Mg5S2Se3 (I-4m2)

This crystal was modelled from Zn5S2Se3 (I-4m2; itself made from ZnSe by substitution) by replacing Zn by Mg.

How was it computed?
The geometry is from PBE (Quantum ESPRESSO, 45 Ry cutoff) under symmetry constraints. Single-point runs followed with the hybrid HSE06 (VASP) and r2SCAN (VASP). Values from the machine-learned potential PET-OMat-S follow a separate relaxation.

Computing times, on virtual CPUs of a shared server
Method | k-points | One run
PBE (Quantum ESPRESSO) | 6×6×6 | 2 min on 4 CPUs
r2SCAN (VASP) | 6×6×6 | not given
HSE06 (VASP) | 3×3×3 | not given
PET-OMat-S | n/a | under 1 s on 1 CPU
One run is the wall time to compute the 10-atom cell from scratch, at fixed geometry with those k-points, plus any analysis of its bands, orbitals and charges, which differs between methods.

The formation energy's elemental references include the S8 molecule.

Where are the atoms?
{"space_group": "I-4m2 (No. 119)", "abc_angstrom": [4.157, 4.157, 29.313], "angles": [90, 90, 90], "sites": [["S", "4f", 0.5, 0, 0.1512], ["Mg", "4e", 0, 0, 0.3955], ["Mg", "4e", 0, 0, 0.1979], ["Mg", "2a", 0, 0, 0], ["Se", "2c", 0, 0.5, 0.25], ["Se", "4f", 0, 0.5, 0.0523]]}

What does the calculation predict?
Property | Method and value
Band gap (eV) | PBE gives 2.70, HSE06 gives 3.70, r2SCAN gives 3.35
Formation energy (eV/atom) | PBE gives −1.315, PET-OMat-S gives −1.311
Volume per atom (Å³) | PBE gives 25.32, PET-OMat-S gives 25.36
Bulk modulus (GPa) | PET-OMat-S gives 49
Harmonic-mean electron mass (m_e) | PBE gives 0.223, r2SCAN gives 0.250
Shear modulus (GPa) | PET-OMat-S gives 17

In PBE the gap is direct; the valence edge is mainly Se p. Local-orbital PBE in the program CP2K has no result, as its relaxation didn't settle in 14 steps.

What is known of its stability?
At 0 K, PBE in the program VASP finds no imaginary vibration at the zone centre.